Relaxed structures: AlBP2

Hydrostatic pressure was applied to AlBP2. The atoms and the lattice relaxed at each pressure.

AlBP2 (P-6m2), unstable to distortion according to a learned potential, relaxed in PBEsol+D3(BJ) (VASP):
{"group": "P-6m2", "cell": {"a": 3.252, "c": 24.729}, "sites": [["Al", "2g", 0, 0, 0.0934], ["Al", "2g", 0, 0, 0.2799], ["B", "1a", 0, 0, 0], ["B", "1b", 0, 0, 0.5], ["B", "2g", 0, 0, 0.3657], ["P", "1e", "2/3", "1/3", 0], ["P", "1f", "2/3", "1/3", 0.5], ["P", "2h", "1/3", "2/3", 0.1553], ["P", "2h", "1/3", "2/3", 0.3797], ["P", "2i", "2/3", "1/3", 0.2186]]}

AlBP2 (P-6m2), at 1.5 GPa, relaxed in PBE+D3(BJ) (GPAW):
{"group": "P-6m2", "cell": {"a": 3.264, "c": 24.737}, "sites": [["Al", "2g", 0, 0, 0.0931], ["Al", "2g", 0, 0, 0.2789], ["B", "1a", 0, 0, 0], ["B", "1b", 0, 0, 0.5], ["B", "2g", 0, 0, 0.3648], ["P", "1e", "2/3", "1/3", 0], ["P", "1f", "2/3", "1/3", 0.5], ["P", "2h", "1/3", "2/3", 0.1539], ["P", "2h", "1/3", "2/3", 0.3788], ["P", "2i", "2/3", "1/3", 0.2184]]}

AlBP2 (P-6m2), at 1.5 GPa, relaxed in PBEsol+D3(BJ) (VASP):
{"group": "P-6m2", "cell": {"a": 3.239, "c": 24.499}, "sites": [["Al", "2g", 0, 0, 0.0935], ["Al", "2g", 0, 0, 0.2814], ["B", "1a", 0, 0, 0], ["B", "1b", 0, 0, 0.5], ["B", "2g", 0, 0, 0.3676], ["P", "1e", "2/3", "1/3", 0], ["P", "1f", "2/3", "1/3", 0.5], ["P", "2h", "1/3", "2/3", 0.1561], ["P", "2h", "1/3", "2/3", 0.3819], ["P", "2i", "2/3", "1/3", 0.2194]]}

AlBP2 (P-6m2), at 3 GPa, relaxed in PBE+D3(BJ) (GPAW):
{"group": "P-6m2", "cell": {"a": 3.251, "c": 24.524}, "sites": [["Al", "2g", 0, 0, 0.0932], ["Al", "2g", 0, 0, 0.2803], ["B", "1a", 0, 0, 0], ["B", "1b", 0, 0, 0.5], ["B", "2g", 0, 0, 0.3665], ["P", "1e", "2/3", "1/3", 0], ["P", "1f", "2/3", "1/3", 0.5], ["P", "2h", "1/3", "2/3", 0.1547], ["P", "2h", "1/3", "2/3", 0.3807], ["P", "2i", "2/3", "1/3", 0.2192]]}

AlBP2 (P-6m2), at 3 GPa, relaxed in PBEsol+D3(BJ) (VASP):
{"group": "P-6m2", "cell": {"a": 3.227, "c": 24.313}, "sites": [["Al", "2g", 0, 0, 0.0935], ["Al", "2g", 0, 0, 0.2826], ["B", "1a", 0, 0, 0], ["B", "1b", 0, 0, 0.5], ["B", "2g", 0, 0, 0.3689], ["P", "1e", "2/3", "1/3", 0], ["P", "1f", "2/3", "1/3", 0.5], ["P", "2h", "1/3", "2/3", 0.1567], ["P", "2h", "1/3", "2/3", 0.3835], ["P", "2i", "2/3", "1/3", 0.2201]]}

AlBP2 (P-6m2), at 4.5 GPa, relaxed in PBE+D3(BJ) (GPAW):
{"group": "P-6m2", "cell": {"a": 3.238, "c": 24.341}, "sites": [["Al", "2g", 0, 0, 0.0933], ["Al", "2g", 0, 0, 0.2815], ["B", "1a", 0, 0, 0], ["B", "1b", 0, 0, 0.5], ["B", "2g", 0, 0, 0.3679], ["P", "1e", "2/3", "1/3", 0], ["P", "1f", "2/3", "1/3", 0.5], ["P", "2h", "1/3", "2/3", 0.1553], ["P", "2h", "1/3", "2/3", 0.3823], ["P", "2i", "2/3", "1/3", 0.2198]]}

AlBP2 (P-6m2), at 4.5 GPa, relaxed in PBEsol+D3(BJ) (VASP):
{"group": "P-6m2", "cell": {"a": 3.215, "c": 24.157}, "sites": [["Al", "2g", 0, 0, 0.0935], ["Al", "2g", 0, 0, 0.2835], ["B", "1a", 0, 0, 0], ["B", "1b", 0, 0, 0.5], ["B", "2g", 0, 0, 0.37], ["P", "1e", "2/3", "1/3", 0], ["P", "1f", "2/3", "1/3", 0.5], ["P", "2h", "1/3", "2/3", 0.1571], ["P", "2h", "1/3", "2/3", 0.3847], ["P", "2i", "2/3", "1/3", 0.2205]]}
